Relaxed structures: NbPS

One point defect at a time was put into NbPS: P vacancy; S-on-P antisite. The perfect cell has 30 atoms. Its lattice was held, and the atoms relaxed.

A neutral P vacancy in NbPS (Immm), 30-atom cell, relaxed in PBE (VASP):
29
Lattice="-5.1858 -2.362 -5.9941 -5.1858 -2.362 5.9941 -6.9144 4.7241 0" pbc="T T T"
Nb -8.687 -0.032 -4.454
S -8.633 -2.377 -3.458
S -8.617 2.337 -3.466
S -12.085 2.362 -3.448
S -6.921 -0.002 -2.569
S -10.418 -0.02 -2.502
Nb -10.348 -2.392 -1.521
Nb -6.91 -2.351 -1.499
Nb -10.369 2.371 -1.483
Nb -6.904 2.378 -1.482
P -8.604 -3.612 0
P -12.116 -3.336 0
P -5.191 -1.209 0
P -15.509 -1.138 0
P -8.687 -1.116 0
P -12.105 1.062 0
P -5.218 1.091 0
P -8.631 1.152 0
P -8.631 3.683 0
Nb -10.348 -2.392 1.521
Nb -6.91 -2.351 1.499
Nb -10.369 2.371 1.483
Nb -6.904 2.378 1.482
S -10.418 -0.02 2.502
S -6.921 -0.002 2.569
S -12.085 2.362 3.448
S -8.633 -2.377 3.458
S -8.617 2.337 3.466
Nb -8.687 -0.032 4.454

A neutral S-on-P antisite in NbPS (Immm), 30-atom cell, relaxed in PBE (VASP):
30
Lattice="-5.1858 -2.362 -5.9941 -5.1858 -2.362 5.9941 -6.9144 4.7241 0" pbc="T T T"
Nb -8.654 -0.013 -4.517
S -8.634 2.36 -3.45
S -8.655 -2.368 -3.442
S -5.184 -2.36 -3.442
S -10.369 -0.007 -2.554
S -6.916 -0.001 -2.562
Nb -10.366 -2.379 -1.476
Nb -6.917 -2.337 -1.487
Nb -10.368 2.372 -1.487
Nb -6.911 2.366 -1.489
P -8.637 -3.597 0
S -12.096 -1.186 0
P -15.561 -1.13 0
P -8.649 -1.115 0
P -5.181 -1.147 0
P -8.635 1.124 0
P -5.198 1.15 0
P -1.731 1.087 0
P -12.102 1.236 0
P -8.638 3.586 0
Nb -10.366 -2.379 1.476
Nb -6.917 -2.337 1.487
Nb -10.368 2.372 1.487
Nb -6.911 2.366 1.489
S -10.369 -0.007 2.554
S -6.916 -0.001 2.562
S -8.655 -2.368 3.442
S -5.184 -2.36 3.442
S -8.634 2.36 3.45
Nb -8.654 -0.013 4.517
